Relaxed structures from a DFT study of interstitial Ni in TiO2 (P42/mnm)

They can include metastable forms and reference structures, such as a clean host or a free molecule. Learned potentials proposed many of the starting structures, and made any amorphous part.

A periodic cell (NiO52Ti26, charge +2, atomic moments summing to 2 μB), relaxed in r2SCAN:
79
Lattice="9.1927 0 -2.9531 0 4.5963 -8.8593 4.5963 9.1927 0" pbc="T T T"
Ti 6.876 6.97 -10.359
O 10.157 12.905 -10.378
O 8.233 5.482 -10.28
O 10.117 8.341 -10.315
O 8.273 10.046 -10.344
Ti 11.511 11.414 -10.301
Ni 2.3 4.596 -8.851
Ti 9.289 4.607 -8.886
O 10.598 6.017 -8.864
O 1.244 6.17 -8.854
O 3.224 7.781 -8.853
O 7.813 7.806 -8.859
Ti 4.598 9.193 -8.853
O 5.974 10.606 -8.853
O 7.953 12.216 -8.852
O 12.434 12.359 -8.868
Ti 4.899 4.542 -8.847
O 6.009 6.03 -8.849
Ti 9.209 9.189 -8.831
O 10.581 10.616 -8.835
O 0.992 3.787 -7.474
O 3.613 5.405 -7.474
O 8.305 5.496 -7.407
Ti 6.961 6.92 -7.374
O 5.524 8.314 -7.38
O 10.114 8.304 -7.375
O 3.693 10.065 -7.367
O 12.916 10.076 -7.355
Ti 6.927 11.377 -7.362
Ti 11.607 11.464 -7.373
O 5.57 3.72 -7.325
Ti 11.509 6.923 -7.333
Ti 2.287 6.998 -7.345
O 8.28 10.037 -7.348
O 3.2 3.183 -5.912
O 7.808 3.196 -5.888
Ti 4.541 4.603 -5.922
Ti 9.147 4.596 -5.939
O 5.968 6.021 -5.921
O 10.575 6.016 -5.912
O 3.228 7.789 -5.897
O 7.815 7.775 -5.887
Ti 4.643 9.153 -5.9
Ti 9.245 9.195 -5.86
O 5.982 10.6 -5.892
O 10.581 10.595 -5.911
O 10.11 3.753 -4.45
Ti 6.88 6.866 -4.467
O 12.819 10.072 -4.474
Ti 2.301 2.299 -4.423
Ti 6.783 2.327 -4.427
O 0.911 3.704 -4.428
O 5.474 3.715 -4.443
O 3.682 5.496 -4.436
O 8.275 5.486 -4.424
Ti 11.429 6.871 -4.426
O 5.514 8.294 -4.41
O 10.085 8.293 -4.39
O 8.286 10.085 -4.418
Ti 8.893 0.057 -2.953
O 3.215 3.19 -2.954
O 7.809 3.175 -2.964
Ti 9.181 4.599 -2.968
O 12.38 7.761 -2.951
O 1.402 1.415 -2.934
O 5.956 1.431 -2.93
Ti 4.554 4.638 -2.946
O 5.968 6.001 -2.949
O 10.576 5.984 -2.94
O 3.229 7.769 -2.925
O 7.791 7.774 -2.935
Ti 4.657 9.187 -2.923
Ti 9.1 9.182 -2.913
Ti 2.27 2.415 -1.483
O 5.504 3.726 -1.479
O 3.673 5.477 -1.467
Ti 6.912 6.792 -1.501
O 3.607 0.81 -1.371
O 5.584 8.385 -1.371

A periodic cell (NiO52Ti26, charge +4), relaxed in r2SCAN:
79
Lattice="9.1927 0 -2.9531 0 4.5963 -8.8593 4.5963 9.1927 0" pbc="T T T"
Ti 6.874 6.984 -10.386
O 10.108 8.327 -10.351
O 10.148 12.923 -10.398
O 8.235 5.481 -10.274
O 8.276 10.076 -10.325
Ti 11.506 11.411 -10.297
Ni 2.297 4.605 -8.862
Ti 4.932 4.564 -8.869
O 10.598 6.039 -8.859
O 1.275 6.108 -8.862
O 5.992 6.054 -8.859
O 3.228 7.786 -8.856
O 7.821 7.813 -8.871
Ti 4.606 9.197 -8.855
O 5.964 10.617 -8.865
O 7.915 12.296 -8.861
O 12.455 12.363 -8.886
Ti 9.289 4.679 -8.83
Ti 9.228 9.158 -8.837
O 10.585 10.615 -8.838
O 1.1 3.863 -7.577
O 3.493 5.352 -7.583
O 8.311 5.502 -7.423
Ti 6.944 6.957 -7.389
O 5.537 8.337 -7.388
O 10.127 8.313 -7.376
O 3.682 10.059 -7.373
O 8.282 10.059 -7.381
O 12.915 10.081 -7.352
Ti 6.912 11.344 -7.363
Ti 11.592 11.514 -7.398
O 5.562 3.732 -7.333
Ti 2.292 7.041 -7.332
O 5.935 6.033 -5.956
O 3.202 3.171 -5.923
O 7.806 3.2 -5.892
Ti 4.545 4.532 -5.877
Ti 9.131 4.581 -5.932
O 10.575 6.023 -5.911
O 3.256 7.775 -5.902
O 7.81 7.78 -5.903
Ti 4.628 9.157 -5.916
Ti 9.255 9.217 -5.889
O 5.951 10.634 -5.907
O 10.577 10.604 -5.925
O 5.471 3.719 -4.462
Ti 6.85 6.873 -4.519
O 12.82 10.071 -4.482
Ti 2.297 2.29 -4.427
Ti 6.795 2.285 -4.424
O 0.921 3.722 -4.425
O 10.102 3.747 -4.434
O 3.673 5.484 -4.443
O 8.256 5.492 -4.439
Ti 11.449 6.848 -4.43
Ti 2.334 6.914 -4.356
O 5.521 8.319 -4.419
O 10.074 8.303 -4.395
O 8.269 10.08 -4.435
O 3.241 3.171 -2.958
O 7.798 3.187 -2.978
Ti 9.15 4.649 -2.979
O 5.936 6.028 -2.96
O 7.786 7.764 -2.954
O 12.394 7.751 -2.954
Ti 9.096 9.111 -2.984
Ti 4.647 9.25 -2.979
Ti 8.854 0.055 -2.943
O 1.391 1.439 -2.938
O 5.934 1.438 -2.93
Ti 4.555 4.646 -2.939
O 10.56 5.996 -2.943
O 3.257 7.769 -2.908
Ti 2.281 2.468 -1.5
O 5.508 3.744 -1.487
O 3.656 5.467 -1.472
Ti 6.898 6.767 -1.535
O 3.493 0.751 -1.285
O 5.694 8.454 -1.286

A periodic cell (NiO52Ti26), relaxed in r2SCAN:
79
Lattice="9.1927 0 -2.9531 0 4.5963 -8.8593 4.5963 9.1927 0" pbc="T T T"
Ti 6.882 6.937 -10.362
O 10.132 12.905 -10.37
O 8.291 5.507 -10.338
O 10.095 8.319 -10.337
O 8.277 10.074 -10.341
Ti 11.462 11.468 -10.338
Ti 4.716 4.594 -8.876
O 1.326 6.049 -8.913
O 6.03 6.004 -8.868
O 3.204 7.795 -8.862
O 7.807 7.801 -8.862
Ti 4.579 9.198 -8.86
O 5.986 10.592 -8.859
O 10.582 10.598 -8.863
O 7.887 12.323 -8.924
O 12.377 12.401 -8.859
Ti 9.141 4.63 -8.835
O 10.565 6.027 -8.838
Ti 9.203 9.173 -8.839
Ni 2.309 4.577 -8.144
O 5.502 3.692 -7.382
O 8.284 5.502 -7.365
Ti 6.901 6.924 -7.382
Ti 2.293 6.968 -7.366
O 5.494 8.291 -7.391
O 10.098 8.3 -7.378
O 3.702 10.098 -7.38
O 8.298 10.073 -7.38
O 12.89 10.095 -7.394
Ti 6.906 11.407 -7.376
Ti 11.546 11.465 -7.387
O 3.755 5.562 -7.337
O 5.44 12.83 -7.328
O 3.229 3.164 -5.878
O 7.799 3.199 -5.912
Ti 4.653 4.566 -5.897
Ti 9.197 4.578 -5.895
O 6.009 5.993 -5.909
O 10.585 5.991 -5.91
O 3.195 7.821 -5.89
O 7.797 7.799 -5.908
Ti 4.594 9.188 -5.902
Ti 9.229 9.193 -5.891
O 6.005 10.562 -5.887
O 10.582 10.603 -5.912
Ti 2.294 2.331 -4.455
Ti 11.48 6.916 -4.46
O 12.86 10.079 -4.458
Ti 6.89 2.278 -4.427
O 0.893 3.697 -4.429
O 5.512 3.707 -4.414
O 10.101 3.71 -4.434
O 3.703 5.495 -4.437
O 8.293 5.5 -4.43
Ti 2.309 6.866 -4.432
Ti 6.902 6.899 -4.447
O 5.497 8.285 -4.434
O 10.098 8.291 -4.436
O 8.298 10.088 -4.429
O 6.004 1.412 -2.957
O 3.197 3.215 -2.964
O 7.811 3.195 -2.965
Ti 4.58 4.616 -2.956
Ti 9.182 4.625 -2.953
O 5.996 5.985 -2.97
O 10.583 5.991 -2.953
O 3.191 7.789 -2.957
O 7.793 7.792 -2.954
O 12.375 7.781 -2.964
Ti 9.137 9.21 -2.951
Ti 13.683 9.18 -2.956
O 1.406 1.39 -2.948
Ti 4.649 9.18 -2.937
O 3.739 0.927 -1.499
Ti 2.303 2.321 -1.501
O 5.498 3.705 -1.474
O 3.696 5.497 -1.476
Ti 6.884 6.854 -1.498
O 5.458 8.264 -1.504

A periodic cell (NiO52Ti26, charge +1, atomic moments summing to 1 μB), relaxed in r2SCAN:
79
Lattice="9.1927 0 -2.9531 0 4.5963 -8.8593 4.5963 9.1927 0" pbc="T T T"
Ti 6.879 6.966 -10.36
O 10.153 12.896 -10.371
O 8.237 5.491 -10.286
O 10.113 8.336 -10.316
O 8.276 10.05 -10.342
Ti 11.509 11.418 -10.3
Ni 2.3 4.597 -8.853
Ti 4.876 4.554 -8.857
Ti 9.272 4.6 -8.883
O 10.599 6.014 -8.867
O 1.243 6.153 -8.851
O 3.219 7.781 -8.851
O 7.813 7.803 -8.858
Ti 4.598 9.193 -8.853
O 5.978 10.606 -8.855
O 7.954 12.234 -8.854
O 12.405 12.368 -8.859
O 6.019 6.025 -8.846
Ti 9.205 9.192 -8.832
O 10.58 10.607 -8.838
O 0.916 3.725 -7.417
O 3.649 5.441 -7.444
O 8.294 5.498 -7.38
Ti 6.967 6.916 -7.368
O 5.517 8.308 -7.382
O 10.11 8.303 -7.375
O 8.28 10.049 -7.357
O 3.699 10.073 -7.369
O 12.913 10.079 -7.37
Ti 6.916 11.407 -7.37
Ti 11.601 11.462 -7.373
O 5.559 3.719 -7.332
Ti 11.509 6.919 -7.343
Ti 2.284 6.983 -7.347
O 3.195 3.19 -5.914
O 7.812 3.191 -5.888
Ti 4.55 4.607 -5.936
Ti 9.158 4.589 -5.931
O 5.978 6.017 -5.91
O 10.582 6.005 -5.914
O 3.222 7.794 -5.897
O 7.807 7.786 -5.885
Ti 4.644 9.157 -5.895
Ti 9.233 9.202 -5.868
O 5.998 10.586 -5.893
O 10.578 10.6 -5.91
Ti 6.88 6.871 -4.457
O 12.829 10.072 -4.466
Ti 2.301 2.299 -4.423
Ti 6.788 2.328 -4.427
O 0.907 3.695 -4.427
O 5.476 3.712 -4.429
O 10.11 3.741 -4.441
O 3.687 5.5 -4.435
O 8.279 5.486 -4.425
Ti 11.423 6.874 -4.431
O 5.509 8.291 -4.41
O 10.096 8.291 -4.419
O 8.291 10.095 -4.419
O 3.2 3.203 -2.953
O 7.809 3.183 -2.961
Ti 4.552 4.633 -2.95
Ti 9.184 4.597 -2.967
O 12.37 7.765 -2.952
Ti 8.917 0.044 -2.943
O 1.406 1.408 -2.932
O 5.985 1.422 -2.939
O 5.976 5.995 -2.948
O 10.576 5.987 -2.941
O 3.219 7.772 -2.935
O 7.79 7.777 -2.932
Ti 4.646 9.183 -2.91
Ti 9.118 9.188 -2.916
Ti 2.281 2.384 -1.476
O 5.499 3.717 -1.477
O 3.68 5.483 -1.464
Ti 6.915 6.808 -1.499
O 3.684 0.872 -1.429
O 5.549 8.351 -1.402

A periodic cell (NiO52Ti26, charge +3, atomic moments summing to 1 μB), relaxed in r2SCAN:
79
Lattice="9.1927 0 -2.9531 0 4.5963 -8.8593 4.5963 9.1927 0" pbc="T T T"
Ti 6.875 6.98 -10.37
O 10.148 12.904 -10.384
O 8.241 5.483 -10.273
O 10.111 8.314 -10.333
O 8.279 10.073 -10.325
Ti 11.513 11.405 -10.29
Ni 2.3 4.597 -8.853
Ti 4.923 4.551 -8.852
Ti 9.301 4.629 -8.868
O 6.011 6.036 -8.853
O 10.604 6.02 -8.857
O 1.285 6.086 -8.852
O 7.816 7.811 -8.864
Ti 4.598 9.193 -8.853
O 5.97 10.609 -8.856
O 7.912 12.301 -8.853
O 12.446 12.363 -8.875
O 3.226 7.778 -8.849
Ti 9.22 9.175 -8.829
O 10.586 10.607 -8.83
O 1.029 3.812 -7.507
O 3.572 5.383 -7.509
O 8.311 5.496 -7.41
Ti 6.96 6.933 -7.384
O 5.529 8.319 -7.38
O 10.115 8.302 -7.372
O 3.692 10.059 -7.364
O 8.285 10.064 -7.371
Ti 11.615 11.475 -7.378
O 5.565 3.718 -7.324
Ti 11.512 6.914 -7.309
Ti 2.306 7.013 -7.321
O 12.925 10.079 -7.349
Ti 6.904 11.356 -7.35
O 3.195 3.177 -5.914
O 7.805 3.197 -5.883
Ti 4.538 4.581 -5.912
Ti 9.135 4.589 -5.938
O 5.958 6.021 -5.933
O 10.576 6.008 -5.903
O 3.239 7.785 -5.887
O 7.813 7.781 -5.896
Ti 4.643 9.145 -5.899
Ti 9.254 9.202 -5.861
O 5.971 10.606 -5.891
O 10.585 10.593 -5.917
O 5.466 3.71 -4.451
Ti 6.877 6.874 -4.491
O 12.825 10.071 -4.475
Ti 2.3 2.299 -4.422
Ti 6.777 2.315 -4.422
O 0.915 3.705 -4.419
O 10.105 3.726 -4.428
O 3.68 5.492 -4.436
O 8.274 5.488 -4.426
Ti 11.43 6.86 -4.416
O 5.518 8.298 -4.41
O 10.078 8.294 -4.389
O 8.281 10.085 -4.427
O 3.226 3.184 -2.954
O 7.803 3.183 -2.969
Ti 9.169 4.614 -2.969
O 5.959 6.005 -2.959
O 1.406 1.42 -2.931
O 5.944 1.427 -2.925
Ti 4.556 4.646 -2.947
O 10.573 5.98 -2.936
O 3.239 7.77 -2.913
O 7.786 7.77 -2.941
O 12.378 7.755 -2.946
Ti 4.661 9.208 -2.934
Ti 9.087 9.16 -2.931
Ti 13.466 9.24 -2.946
Ti 2.293 2.434 -1.495
O 5.504 3.731 -1.482
O 3.668 5.472 -1.467
Ti 6.891 6.776 -1.524
O 3.571 0.786 -1.338
O 5.624 8.407 -1.337

A periodic cell (NiO52Ti26, charge +1, atomic moments summing to 1 μB), relaxed in r2SCAN:
79
Lattice="9.1927 0 -2.9531 0 4.5963 -8.8593 4.5963 9.1927 0" pbc="T T T"
O 8.293 5.552 -10.38
O 10.088 8.287 -10.35
Ti 11.364 11.508 -10.353
Ti 6.83 6.923 -10.341
O 8.297 10.091 -10.333
O 10.042 12.883 -10.349
O 7.648 3.332 -8.866
Ti 4.562 4.633 -8.857
Ti 9.144 4.823 -8.883
O 1.414 5.979 -8.857
O 6.009 5.975 -8.863
O 10.589 6.026 -8.858
O 3.178 7.818 -8.862
O 7.792 7.79 -8.858
Ti 9.176 9.158 -8.893
Ti 4.562 9.252 -8.857
O 10.6 10.572 -8.864
O 7.799 12.4 -8.875
O 6.004 10.597 -8.844
O 0.867 3.685 -7.353
O 5.455 3.688 -7.375
O 3.694 5.512 -7.387
Ti 2.293 6.923 -7.403
Ti 6.895 6.893 -7.382
O 5.483 8.251 -7.426
O 10.088 8.278 -7.383
O 8.348 10.103 -7.4
O 12.915 10.113 -7.414
Ti 7.014 11.469 -7.396
Ti 11.386 11.495 -7.361
O 8.304 5.539 -7.338
Ti 11.49 6.89 -7.334
O 3.72 10.116 -7.349
Ni 4.604 11.496 -6.174
O 3.182 3.221 -5.908
O 7.78 3.193 -5.921
Ti 9.22 4.508 -5.944
Ti 4.605 4.642 -5.899
O 5.989 6.002 -5.907
O 10.61 5.974 -5.902
O 3.203 7.765 -5.906
O 7.772 7.819 -5.904
Ti 4.655 8.978 -5.891
Ti 9.218 9.151 -5.912
O 6.143 10.448 -5.915
O 10.59 10.58 -5.902
O 0.877 3.668 -4.463
Ti 2.4 2.319 -4.4
Ti 6.912 2.3 -4.416
O 5.485 3.698 -4.44
O 10.078 3.679 -4.431
O 3.703 5.501 -4.419
O 8.297 5.495 -4.442
Ti 6.956 6.865 -4.419
Ti 11.498 6.9 -4.435
O 5.483 8.243 -4.377
O 10.081 8.285 -4.426
O 8.322 10.106 -4.432
O 12.888 10.104 -4.426
O 1.41 1.404 -2.963
O 5.989 1.403 -2.954
O 7.767 3.218 -2.962
Ti 4.623 4.6 -2.961
Ti 9.153 4.615 -2.962
O 10.575 5.988 -2.968
O 7.785 7.8 -2.956
Ti 9.174 9.204 -2.957
Ti 4.581 9.274 -2.99
O 3.207 3.206 -2.946
O 6.014 5.975 -2.947
O 3.173 7.815 -2.949
O 12.374 7.796 -2.94
O 3.697 0.916 -1.478
Ti 2.265 2.295 -1.453
O 5.486 3.703 -1.466
O 3.705 5.512 -1.482
Ti 6.843 6.92 -1.476
O 5.487 8.288 -1.475
Ti 4.588 9.152 -0.012

A periodic cell (NiO128Ti64, charge +2, atomic moments summing to 1.9 μB), relaxed in r2SCAN:
193
Lattice="-9.1927 -9.1927 0 9.1927 -9.1927 0 0 -9.1927 11.8124" pbc="T T T"
O 1.245 -16.814 0
O -1.375 -15.2 0.001
Ti 0.002 -13.787 -0.001
O 1.391 -12.385 0
O -5.841 -10.765 0
O -1.411 -10.587 0.002
O 7.77 -10.597 0
Ti -4.315 -9.252 0.001
Ni -6.894 -9.193 0
Ti 4.603 -9.204 0.003
O -3.173 -7.789 0
O 1.394 -7.793 0.001
O -5.975 -5.998 -0.001
O -1.396 -5.996 0.001
O 3.205 -6.001 0
Ti -4.578 -4.581 0.003
Ti 4.594 -4.599 0
O 1.379 -3.195 0.001
O -8.207 -10.005 1.379
O -5.583 -8.38 1.379
O -0.949 -17.5 1.531
Ti -2.321 -16.049 1.478
Ti 2.285 -15.977 1.502
O -3.689 -14.686 1.469
O 0.919 -14.639 1.496
O -5.516 -12.94 1.496
O -0.908 -12.892 1.469
O 3.691 -12.892 1.478
Ti -6.877 -11.601 1.502
Ti -2.258 -11.517 1.487
Ti 2.297 -11.481 1.471
Ti 6.884 -11.52 1.51
O -3.648 -10.078 1.531
O 0.897 -10.09 1.472
O 5.501 -10.094 1.482
O -0.909 -8.29 1.483
O 3.699 -8.298 1.472
Ti -2.272 -6.869 1.504
Ti 2.304 -6.898 1.472
O -3.685 -5.483 1.474
O 0.905 -5.495 1.478
O -0.914 -3.708 1.475
O 1.402 -16.971 2.94
Ti 4.606 -13.776 2.947
O -5.999 -10.608 2.94
O 7.834 -10.612 2.937
Ti 0.009 -9.197 2.946
Ti 4.604 -9.187 2.945
O -3.239 -7.774 2.937
Ti 0.072 -18.398 2.956
O -3.21 -16.971 2.96
O -1.397 -15.179 2.951
O 3.214 -15.191 2.956
Ti -4.575 -13.813 2.992
Ti -0.011 -13.763 2.992
O -7.81 -12.387 2.956
O -3.2 -12.4 2.951
O 1.386 -12.375 2.955
O 5.993 -12.382 2.962
O -1.386 -10.607 2.957
O 3.199 -10.591 2.951
Ti -4.66 -9.178 2.958
O 1.398 -7.795 2.951
O -1.397 -6.003 2.962
O 3.211 -6.01 2.955
Ti 0 -4.615 2.95
O 0.914 -19.283 4.432
O -0.883 -17.491 4.408
O 3.682 -17.488 4.432
Ti -2.27 -16.102 4.419
O -3.688 -14.692 4.445
O 0.898 -14.682 4.426
O 5.498 -14.686 4.428
O -5.494 -12.896 4.426
O -0.908 -12.887 4.444
O 3.694 -12.889 4.423
O 8.292 -12.894 4.427
Ti -2.329 -11.483 4.423
Ti 2.295 -11.489 4.416
Ti 6.925 -11.469 4.439
O -3.715 -10.088 4.408
O 0.904 -10.084 4.436
O 5.508 -10.087 4.426
O -0.91 -8.299 4.424
O 3.693 -8.303 4.436
Ti -2.329 -6.921 4.436
Ti 2.313 -6.9 4.419
O 0.902 -5.497 4.423
Ti 2.29 -16.081 4.459
Ti -6.878 -11.495 4.454
O -1.401 -19.774 5.911
Ti -0.005 -18.374 5.916
O -3.196 -16.998 5.901
O 1.392 -16.98 5.905
O -5.995 -15.187 5.908
O -1.398 -15.199 5.914
O 3.197 -15.187 5.904
Ti -4.589 -13.784 5.926
Ti -0.011 -13.798 5.926
Ti 4.607 -13.78 5.886
O -7.794 -12.391 5.904
O -3.199 -12.379 5.913
O 1.399 -12.391 5.907
O 5.995 -12.379 5.898
O -5.988 -10.598 5.906
O -1.401 -10.581 5.901
O 3.204 -10.598 5.907
Ti -4.589 -9.204 5.919
Ti -0.008 -9.182 5.893
Ti 4.602 -9.205 5.896
O -3.195 -7.805 5.911
O 1.392 -7.788 5.906
O -1.398 -6.007 5.899
Ti -0.007 -4.602 5.886
O -0.908 -22.079 7.367
Ti -2.327 -20.669 7.393
Ti 2.283 -20.678 7.393
O -3.714 -19.28 7.404
O 0.903 -19.276 7.376
O -5.51 -17.487 7.381
O -0.912 -17.492 7.385
O 3.692 -17.494 7.377
Ti -6.911 -16.084 7.358
Ti -2.329 -16.109 7.372
Ti 2.301 -16.089 7.396
Ti 6.925 -16.095 7.388
O -8.295 -14.682 7.386
O -3.696 -14.685 7.385
O 0.902 -14.689 7.389
O 5.504 -14.692 7.368
O -5.499 -12.889 7.389
O -0.902 -12.892 7.385
O 3.698 -12.896 7.386
Ti -2.268 -11.465 7.375
Ti 2.305 -11.498 7.353
O -3.686 -10.086 7.387
O 0.914 -10.091 7.38
O -0.882 -8.298 7.404
Ti -0.021 -22.957 8.82
O -1.397 -15.197 8.85
Ti 4.607 -13.815 8.82
O -3.199 -12.382 8.85
O -3.2 -21.593 8.861
O 1.385 -21.569 8.857
O -1.386 -19.8 8.852
O 3.198 -19.783 8.86
Ti -4.669 -18.374 8.856
Ti -0.008 -18.392 8.867
Ti 4.587 -18.381 8.865
O -7.791 -16.971 8.871
O -3.238 -16.967 8.875
O 1.397 -16.987 8.86
O 5.982 -16.972 8.854
O -5.979 -15.191 8.856
O 3.209 -15.203 8.857
O 7.796 -15.179 8.861
Ti -4.596 -13.77 8.862
Ti -0.01 -13.802 8.865
O 1.382 -12.388 8.856
O -1.358 -10.611 8.875
O 3.194 -10.607 8.872
Ti 0.064 -9.208 8.854
O 0.919 -23.831 10.316
O -0.907 -22.085 10.343
O 3.69 -22.084 10.334
Ti -2.276 -20.722 10.333
Ti 2.292 -20.681 10.34
O -3.647 -19.271 10.282
O 0.897 -19.281 10.34
O 5.505 -19.288 10.329
O -0.905 -17.485 10.329
O 3.699 -17.488 10.34
O 8.244 -17.5 10.281
Ti -2.288 -16.059 10.301
Ti 2.299 -16.097 10.341
Ti 6.855 -16.062 10.325
Ti -6.912 -15.978 10.31
O -3.683 -14.679 10.337
O 0.904 -14.686 10.334
O 5.504 -14.687 10.343
O -0.911 -12.903 10.338
O 3.677 -12.939 10.317
Ti 2.312 -11.602 10.31
Ti -2.324 -11.516 10.308
O -5.583 -17.573 10.433
O 0.986 -10.006 10.433
O -3.222 -21.571 11.811
O 5.992 -21.582 11.811
O 3.201 -19.785 11.811
Ti -0.007 -18.375 11.808
Ti 8.911 -18.327 11.811
O 6.007 -16.992 11.811
Ti -0.019 -13.805 11.809

A periodic cell (NiO128Ti64, charge +4), relaxed in r2SCAN:
193
Lattice="-9.1927 -9.1927 0 9.1927 -9.1927 0 0 -9.1927 11.8124" pbc="T T T"
O -1.379 -15.196 0
Ti -0.025 -13.764 0.001
Ti 4.614 -13.747 0.002
O 1.387 -12.386 -0.001
O -5.886 -10.692 -0.001
O -1.423 -10.581 0.001
Ti 4.607 -9.21 0.002
Ti 8.876 -9.128 -0.001
O -3.206 -7.771 -0.001
O 1.392 -7.788 0
O -5.979 -5.988 -0.001
O -1.396 -6.01 0.001
O -8.089 -9.944 1.276
O -5.705 -8.439 1.277
O -0.938 -17.499 1.531
Ti -2.323 -16.044 1.475
Ti 2.297 -15.928 1.528
O -3.69 -14.684 1.475
O 0.908 -14.66 1.478
O -5.508 -12.918 1.477
O -0.909 -12.893 1.476
O 3.69 -12.889 1.484
Ti -6.895 -11.653 1.523
Ti -2.256 -11.514 1.487
Ti 2.292 -11.479 1.464
Ti 6.899 -11.523 1.513
O -3.662 -10.078 1.531
O 0.891 -10.088 1.469
O 5.511 -10.091 1.481
O -0.922 -8.292 1.481
O 3.702 -8.297 1.47
Ti -2.292 -6.862 1.506
Ti 2.307 -6.898 1.471
O -3.678 -5.469 1.468
O 0.905 -5.493 1.484
O -0.922 -3.72 1.468
O 1.403 -16.954 2.942
Ti 4.628 -13.76 2.943
O 1.384 -12.383 2.949
O -6.002 -10.621 2.943
O 3.198 -10.591 2.948
O 7.867 -10.608 2.921
Ti -0.002 -9.187 2.928
Ti 4.614 -9.189 2.927
O -3.273 -7.777 2.922
O 1.396 -7.792 2.948
O 3.212 -6 2.95
Ti -0.029 -4.629 2.946
Ti 0.06 -18.32 3.018
O -3.208 -16.969 2.961
O -1.395 -15.181 2.952
O 3.245 -15.21 2.953
Ti -4.582 -13.799 2.998
Ti -0.005 -13.772 3
O -7.845 -12.366 2.954
O -3.205 -12.396 2.953
O 6.003 -12.371 2.964
O -1.391 -10.607 2.958
Ti -4.646 -9.253 3.021
O -1.409 -6.012 2.965
O 0.919 -19.266 4.433
O -0.877 -17.483 4.406
O 3.676 -17.5 4.433
Ti -2.295 -16.072 4.419
O -3.688 -14.68 4.441
O 0.906 -14.683 4.425
O 5.499 -14.68 4.43
O -5.505 -12.894 4.425
O -0.911 -12.897 4.441
O 3.692 -12.893 4.414
O 8.288 -12.898 4.43
Ti -2.307 -11.515 4.426
Ti 2.297 -11.491 4.396
Ti 6.947 -11.451 4.435
O -3.722 -10.094 4.408
O 0.903 -10.083 4.427
O 5.514 -10.084 4.421
O -0.921 -8.301 4.42
O 3.691 -8.301 4.428
Ti -2.354 -6.936 4.432
Ti 2.31 -6.89 4.406
O 0.902 -5.491 4.414
Ti 2.304 -16.083 4.485
Ti -6.889 -11.488 4.474
O 1.391 -21.581 5.908
O -1.396 -19.77 5.916
O -3.203 -17 5.894
O 1.392 -16.974 5.911
O -5.99 -15.188 5.901
O -1.402 -15.205 5.918
O 3.203 -15.188 5.907
Ti -4.596 -13.772 5.936
Ti -0.014 -13.819 5.934
Ti 4.606 -13.759 5.875
O -3.197 -12.371 5.918
O 1.39 -12.388 5.903
O 5.996 -12.371 5.892
O -5.991 -10.6 5.913
O -1.396 -10.579 5.895
O 3.201 -10.602 5.9
Ti 0.004 -9.192 5.854
Ti 4.586 -9.194 5.857
O -3.203 -7.805 5.915
O 1.391 -7.783 5.896
O -1.401 -6.013 5.892
Ti -0.005 -4.617 5.875
Ti 0.009 -18.384 5.952
Ti 4.587 -18.384 5.957
Ti -6.902 -16.095 7.338
Ti 2.289 -11.497 7.323
O -0.91 -22.088 7.369
Ti -2.303 -20.698 7.39
Ti 2.285 -20.685 7.404
O -3.722 -19.286 7.403
O 0.903 -19.276 7.383
O -5.517 -17.502 7.378
O -0.921 -17.493 7.388
O 3.69 -17.492 7.384
Ti -2.355 -16.128 7.374
Ti 2.297 -16.084 7.414
Ti 6.903 -16.063 7.382
O -8.287 -14.682 7.385
O -3.695 -14.679 7.38
O 0.902 -14.683 7.395
O 5.505 -14.68 7.369
O -5.501 -12.892 7.395
O -0.906 -12.896 7.38
O 3.687 -12.894 7.385
Ti -2.249 -11.451 7.374
O -3.679 -10.083 7.39
O 0.918 -10.076 7.377
O -0.876 -8.291 7.403
Ti -0.015 -22.97 8.811
O -1.392 -19.8 8.85
Ti -4.659 -18.454 8.793
O -1.409 -15.205 8.845
Ti 4.6 -13.806 8.81
O -3.19 -12.372 8.846
Ti 0.047 -9.136 8.79
O -3.204 -21.589 8.858
O 1.382 -21.576 8.86
O 3.197 -19.784 8.862
Ti -0.02 -18.387 8.883
Ti 4.597 -18.389 8.883
O -7.79 -16.955 8.866
O -3.273 -16.968 8.889
O 1.396 -16.985 8.862
O 5.985 -16.969 8.851
O -5.947 -15.21 8.855
O 3.21 -15.193 8.861
O 7.798 -15.18 8.857
Ti -4.572 -13.754 8.865
Ti -0.036 -13.816 8.867
O 1.348 -12.367 8.856
O -1.325 -10.606 8.888
O 3.191 -10.623 8.868
O 0.909 -23.851 10.333
O -0.908 -22.084 10.335
O 3.688 -22.083 10.327
Ti -2.276 -20.726 10.333
Ti 2.286 -20.678 10.339
O -3.661 -19.27 10.279
O 0.891 -19.279 10.34
O 5.515 -19.284 10.33
O -0.918 -17.485 10.329
O 3.703 -17.488 10.341
O 8.256 -17.497 10.279
Ti -2.306 -16.054 10.295
Ti 2.301 -16.098 10.345
Ti 6.851 -16.062 10.32
Ti -6.895 -15.923 10.287
O -3.677 -14.663 10.342
O 0.904 -14.686 10.326
O 5.502 -14.683 10.334
O -0.921 -12.914 10.341
O 3.685 -12.918 10.332
Ti 2.297 -11.65 10.282
Ti -2.305 -11.521 10.302
O -5.703 -17.632 10.533
O 1.104 -9.945 10.531
O 1.286 -26.077 11.809
O -3.22 -21.573 11.81
O 5.99 -21.566 11.809
O 3.201 -19.788 11.81
Ni -6.896 -18.384 11.81
Ti -4.283 -18.447 11.811
Ti -0.014 -18.366 11.808
O 6.017 -16.995 11.809
O 3.207 -15.189 11.811
Ti -0.02 -13.831 11.808
Ti 4.617 -13.813 11.809
O 1.381 -12.396 11.811
O -1.393 -10.612 11.811
